Relaxed structures from a DFT study of Er on Al's site in Al2O3 (R-3c); neutral

They can include metastable forms, forms that only their symmetry keeps from distorting, and reference structures, such as a clean host or a free molecule. Many lattices were held, and may come from another functional.

A supercell with the defect (31 Al, 1 Er and 48 O atoms), relaxed in r2SCAN:
80
Lattice="-4.7539 -8.2341 0 -9.5079 0 0 -4.7539 -2.7447 -8.6536" pbc="T T T"
Al -14.263 -8.234 -8.409
Al -9.509 -8.16 -8.44
Al -11.82 -4.153 -8.44
Al -7.194 -4.154 -8.44
O -13.41 -9.578 -7.551
O -8.441 -9.344 -7.602
O -11.147 -8.368 -7.559
O -15.853 -8.299 -7.551
O -13.526 -6.823 -7.551
O -8.762 -6.711 -7.582
O -10.941 -5.525 -7.582
O -6.194 -5.469 -7.559
O -13.378 -4.488 -7.601
O -8.822 -4.23 -7.581
O -11.183 -2.628 -7.559
O -6.705 -2.636 -7.602
Er -4.754 -2.747 -7.014
Al -11.876 -6.875 -6.725
Al -7.125 -6.848 -6.725
Al -9.524 -2.746 -6.725
Al -16.594 -9.555 -6.221
Al -11.952 -9.593 -6.221
Al -14.241 -5.555 -6.221
Al -9.508 -5.489 -6.248
O -14.977 -9.714 -5.381
O -12.624 -8.115 -5.381
O -7.856 -8.103 -5.386
O -15.186 -6.876 -5.381
O -10.426 -6.865 -5.407
O -12.597 -5.616 -5.386
O -7.858 -5.598 -5.407
O -10.241 -4.008 -5.407
O -8.072 -2.752 -5.386
O -10.313 -9.686 -5.345
O -5.473 -4.089 -5.346
O -12.74 -2.695 -5.345
Al -9.519 -8.234 -4.562
Al -11.88 -4.109 -4.562
Al -7.127 -4.127 -4.562
Al -14.262 -8.234 -4.543
Al -11.884 -6.854 -4.076
Al -7.138 -6.864 -4.076
Al -9.503 -2.749 -4.076
Al -4.755 -2.744 -4.122
O -3.822 -4.103 -3.25
O -4.044 -1.257 -3.25
O -10.986 -8.219 -3.21
O -6.208 -8.234 -3.224
O -13.535 -6.974 -3.224
O -8.792 -6.968 -3.248
O -11.148 -5.368 -3.248
O -6.405 -5.403 -3.21
O -8.585 -4.13 -3.249
O -6.396 -2.872 -3.25
O -11.133 -2.843 -3.209
O -8.782 -1.257 -3.224
Al -9.508 -5.489 -2.405
Al -4.734 -5.478 -2.415
Al -7.132 -1.396 -2.415
Al -2.397 -1.36 -2.415
Al -14.262 -8.234 -1.914
Al -9.527 -8.23 -1.939
Al -11.873 -4.103 -1.939
Al -7.125 -4.135 -1.94
O -7.888 -8.352 -1.124
O -10.239 -6.746 -1.085
O -12.796 -5.462 -1.124
O -8.055 -5.494 -1.084
O -10.231 -4.23 -1.084
O -5.477 -4.229 -1.087
O -7.841 -2.657 -1.125
O -3.109 -2.63 -1.087
O -5.677 -1.377 -1.087
O -12.64 -8.341 -1.014
O -5.474 -6.778 -1.015
O -10.41 -1.352 -1.013
Al -7.187 -6.87 -0.243
Al -11.865 -6.809 -0.243
Al -9.472 -2.79 -0.243
Al -4.754 -2.745 -0.241

A supercell with the defect (63 Al, 1 Er and 96 O atoms), relaxed in r2SCAN:
160
Lattice="9.5079 -5.4894 -4.3268 0 10.9788 -4.3268 9.5079 5.4894 4.3268" pbc="T T T"
Er 9.507 5.489 -7.014
Al 9.524 2.681 -6.226
Al 7.067 6.879 -6.226
Al 11.931 6.907 -6.226
O 8.781 -1.475 -5.412
O 8.577 1.351 -5.403
O 11.174 2.62 -5.398
O 6.19 5.481 -5.398
O 13.556 6.753 -5.403
O 6.389 8.364 -5.403
O 11.159 8.367 -5.398
O 8.787 4.147 -5.347
O 11.03 5.536 -5.347
O 8.705 6.784 -5.347
Al 9.519 0.017 -4.562
Al 7.132 4.104 -4.556
Al 11.895 4.125 -4.556
Al 4.763 8.216 -4.562
Al 9.495 8.239 -4.556
Al 14.241 8.235 -4.562
Al 9.505 -2.665 -4.116
Al 7.126 1.368 -4.08
Al 11.891 1.379 -4.089
Al 4.756 5.48 -4.089
Al 9.507 5.489 -4.112
Al 14.267 5.488 -4.08
Al 2.447 9.568 -4.116
Al 7.129 9.612 -4.08
Al 11.875 9.609 -4.089
Al 16.57 9.564 -4.116
O 10.583 -3.853 -3.28
O 10.24 -1.216 -3.252
O 12.809 0.007 -3.251
O 3.109 5.371 -3.251
O 3.334 8.207 -3.252
O 0.879 9.229 -3.28
O 14.948 9.476 -3.252
O 12.604 11.089 -3.251
O 17.06 11.092 -3.28
O 7.863 -2.868 -3.238
O 5.48 -1.251 -3.246
O 8.049 -0.001 -3.243
O 5.477 1.261 -3.246
O 10.235 1.279 -3.249
O 7.848 2.84 -3.224
O 12.617 2.86 -3.245
O 5.675 4.111 -3.245
O 10.436 4.125 -3.238
O 15.184 4.113 -3.246
O 7.862 5.367 -3.238
O 12.632 5.377 -3.224
O 17.358 5.372 -3.246
O 5.498 6.964 -3.249
O 10.224 6.976 -3.238
O 14.991 6.972 -3.243
O 12.79 8.224 -3.249
O 17.567 8.244 -3.238
O 8.043 8.251 -3.224
O 5.482 9.497 -3.243
O 10.23 9.497 -3.245
O 3.092 11.092 -3.238
O 7.861 11.094 -3.246
O 5.684 12.347 -3.246
Al 7.132 -1.369 -2.4
Al 11.89 -1.362 -2.41
Al 4.755 2.747 -2.407
Al 14.259 2.745 -2.407
Al 9.508 2.756 -2.406
Al 2.383 6.852 -2.41
Al 7.14 6.855 -2.406
Al 11.874 6.857 -2.406
Al 16.635 6.861 -2.4
Al 4.755 10.976 -2.4
Al 9.509 10.976 -2.407
Al 14.25 10.978 -2.41
Al 4.757 0.001 -1.928
Al 9.507 0.011 -1.922
Al 14.246 0.005 -1.941
Al 2.388 4.128 -1.941
Al 7.135 4.116 -1.923
Al 11.883 4.121 -1.923
Al 16.636 4.12 -1.928
Al 4.763 8.229 -1.922
Al 9.504 8.231 -1.923
Al 14.252 8.228 -1.922
Al 7.13 12.347 -1.928
Al 11.888 12.336 -1.941
O 3.839 -1.378 -1.085
O 8.584 -1.365 -1.081
O 13.337 -1.364 -1.08
O 6.402 -0.107 -1.081
O 11.155 -0.102 -1.088
O 15.884 -0.115 -1.124
O 4.038 1.486 -1.086
O 8.78 1.487 -1.077
O 13.525 1.49 -1.095
O 6.217 2.744 -1.077
O 1.466 2.77 -1.124
O 10.96 2.751 -1.081
O 15.709 2.754 -1.086
O 4.035 4.01 -1.095
O 8.779 4.007 -1.073
O 13.529 4.013 -1.077
O 1.657 5.599 -1.08
O 6.41 5.6 -1.081
O 11.155 5.6 -1.073
O 15.907 5.598 -1.081
O 3.842 6.858 -1.088
O 8.588 6.861 -1.073
O 13.337 6.86 -1.077
O 6.405 8.12 -1.077
O 11.152 8.117 -1.081
O 15.905 8.117 -1.081
O 4.033 9.716 -1.081
O 8.775 9.711 -1.077
O 13.526 9.712 -1.088
O 6.214 10.977 -1.081
O 10.962 10.968 -1.096
O 8.775 12.228 -1.086
O 13.527 12.233 -1.08
O 6.394 13.832 -1.085
O 11.173 13.814 -1.124
O 1.626 -0.104 -1.023
O 18.292 1.461 -1.023
O 8.604 15.112 -1.023
Al 11.88 1.376 -0.25
Al 4.759 5.491 -0.25
Al 11.884 9.601 -0.251
Al 2.41 1.428 -0.247
Al 7.136 1.37 -0.241
Al 16.573 1.374 -0.247
Al 9.507 5.489 -0.241
Al 14.261 5.495 -0.241
Al 7.125 9.603 -0.241
Al 9.539 13.666 -0.247
Al 9.507 2.744 0.24
Al 4.789 2.757 0.236
Al 14.232 2.769 0.236
Al 7.13 6.862 0.24
Al 11.885 6.862 0.24
Al 9.5 10.941 0.236
O 10.422 1.367 1.072
O 15.104 1.427 1.096
O 7.863 2.643 1.096
O 12.596 2.638 1.065
O 3.191 2.673 1.096
O 5.494 4.24 1.065
O 10.229 4.231 1.093
O 8.057 5.494 1.093
O 12.794 5.488 1.096
O 10.236 6.744 1.093
O 5.48 6.758 1.072
O 7.865 8.336 1.096
O 12.62 8.342 1.072
O 10.432 9.59 1.065
O 10.227 12.368 1.096
Al 7.122 4.13 1.915
Al 11.877 4.104 1.915
Al 9.523 8.234 1.915
Al 9.507 5.489 2.4

A supercell with the defect (31 Al, 1 Er and 48 O atoms), relaxed in HSE06:
80
Lattice="-4.7509 -8.2288 0 -9.5018 0 0 -4.7509 -2.7429 -8.6486" pbc="T T T"
Al -14.254 -8.229 -8.407
Al -9.504 -8.156 -8.44
Al -7.19 -4.152 -8.44
Al -11.813 -4.15 -8.44
O -13.401 -9.572 -7.551
O -8.437 -9.341 -7.604
O -11.14 -8.362 -7.56
O -15.844 -8.295 -7.551
O -13.518 -6.818 -7.551
O -8.757 -6.706 -7.582
O -10.934 -5.521 -7.583
O -6.191 -5.465 -7.559
O -13.372 -4.483 -7.603
O -8.817 -4.228 -7.582
O -11.176 -2.627 -7.56
O -6.698 -2.633 -7.604
Er -4.752 -2.745 -7
Al -11.869 -6.87 -6.728
Al -7.121 -6.843 -6.728
Al -9.518 -2.745 -6.728
Al -11.947 -9.586 -6.222
Al -16.583 -9.549 -6.222
Al -14.232 -5.553 -6.221
Al -9.503 -5.486 -6.249
O -14.967 -9.709 -5.383
O -12.617 -8.109 -5.383
O -7.852 -8.098 -5.388
O -15.177 -6.872 -5.383
O -10.42 -6.86 -5.409
O -12.59 -5.612 -5.387
O -7.854 -5.595 -5.409
O -10.235 -4.005 -5.409
O -8.067 -2.75 -5.387
O -10.307 -9.681 -5.347
O -5.469 -4.087 -5.347
O -12.733 -2.693 -5.347
Al -9.514 -8.228 -4.565
Al -11.872 -4.106 -4.565
Al -7.123 -4.125 -4.565
Al -14.254 -8.229 -4.546
Al -7.135 -6.86 -4.078
Al -11.877 -6.85 -4.078
Al -9.497 -2.747 -4.078
Al -4.752 -2.743 -4.119
O -8.788 -6.964 -3.251
O -11.141 -5.364 -3.252
O -8.58 -4.127 -3.252
O -3.82 -4.101 -3.253
O -6.393 -2.87 -3.252
O -4.042 -1.256 -3.253
O -10.98 -8.214 -3.213
O -6.205 -8.229 -3.228
O -13.527 -6.97 -3.227
O -6.402 -5.399 -3.214
O -11.127 -2.841 -3.213
O -8.777 -1.257 -3.228
Al -9.503 -5.486 -2.409
Al -4.732 -5.475 -2.42
Al -7.129 -1.394 -2.42
Al -2.396 -1.359 -2.42
Al -14.254 -8.229 -1.917
Al -9.522 -8.224 -1.942
Al -11.865 -4.1 -1.942
Al -7.122 -4.133 -1.942
O -7.884 -8.347 -1.129
O -10.233 -6.742 -1.088
O -12.789 -5.458 -1.129
O -8.051 -5.491 -1.088
O -10.224 -4.228 -1.088
O -5.474 -4.227 -1.091
O -7.837 -2.655 -1.13
O -3.107 -2.628 -1.091
O -5.674 -1.377 -1.091
O -12.631 -8.337 -1.021
O -5.472 -6.772 -1.021
O -10.405 -1.352 -1.02
Al -7.182 -6.866 -0.25
Al -11.859 -6.806 -0.249
Al -9.467 -2.786 -0.249
Al -4.752 -2.743 -0.246

A supercell with the defect (31 Al, 1 Er and 48 O atoms), relaxed in PBEsol:
80
Lattice="-4.7727 -8.2666 0 -9.5455 0 0 -4.7727 -2.7555 -8.6721" pbc="T T T"
Al -9.549 -8.194 -8.459
Al -11.868 -4.167 -8.46
Al -7.222 -4.171 -8.46
Al -14.32 -8.267 -8.43
O -13.46 -9.616 -7.573
O -8.476 -9.383 -7.617
O -11.193 -8.402 -7.581
O -15.918 -8.335 -7.572
O -13.582 -6.847 -7.572
O -8.798 -6.736 -7.603
O -10.983 -5.547 -7.603
O -6.217 -5.491 -7.581
O -13.432 -4.505 -7.617
O -8.858 -4.248 -7.602
O -11.229 -2.636 -7.581
O -6.731 -2.645 -7.618
Er -4.774 -2.758 -7.03
Al -11.925 -6.901 -6.748
Al -7.154 -6.876 -6.748
Al -9.561 -2.756 -6.748
Al -9.547 -5.511 -6.264
Al -16.662 -9.595 -6.236
Al -11.999 -9.631 -6.236
Al -14.298 -5.576 -6.236
O -15.035 -9.756 -5.398
O -10.351 -9.73 -5.365
O -12.674 -8.145 -5.398
O -7.887 -8.134 -5.402
O -15.249 -6.903 -5.397
O -10.469 -6.892 -5.424
O -12.647 -5.64 -5.402
O -7.889 -5.622 -5.424
O -5.493 -4.101 -5.366
O -10.282 -4.022 -5.425
O -8.106 -2.763 -5.401
O -12.797 -2.707 -5.365
Al -14.319 -8.267 -4.561
Al -9.558 -8.267 -4.581
Al -11.928 -4.124 -4.581
Al -7.155 -4.143 -4.58
Al -11.932 -6.881 -4.087
Al -7.168 -6.892 -4.087
Al -9.541 -2.76 -4.087
Al -4.774 -2.755 -4.134
O -8.829 -6.997 -3.259
O -11.194 -5.387 -3.26
O -8.617 -4.146 -3.261
O -3.837 -4.119 -3.263
O -6.423 -2.885 -3.262
O -4.062 -1.26 -3.263
O -11.028 -8.252 -3.223
O -6.231 -8.266 -3.236
O -13.59 -7.004 -3.235
O -6.432 -5.422 -3.223
O -11.179 -2.855 -3.222
O -8.819 -1.261 -3.236
Al -9.546 -5.511 -2.418
Al -4.754 -5.5 -2.428
Al -7.161 -1.4 -2.429
Al -2.407 -1.366 -2.429
Al -14.319 -8.267 -1.92
Al -9.564 -8.262 -1.945
Al -7.155 -4.151 -1.945
Al -11.921 -4.12 -1.945
O -7.917 -8.388 -1.13
O -10.279 -6.772 -1.092
O -12.851 -5.485 -1.13
O -8.09 -5.515 -1.091
O -10.271 -4.249 -1.092
O -5.499 -4.247 -1.096
O -7.872 -2.664 -1.131
O -3.121 -2.64 -1.096
O -5.701 -1.383 -1.095
O -12.689 -8.376 -1.021
O -5.496 -6.803 -1.021
O -10.453 -1.358 -1.02
Al -7.215 -6.897 -0.25
Al -11.913 -6.837 -0.25
Al -9.511 -2.8 -0.25
Al -4.774 -2.756 -0.25
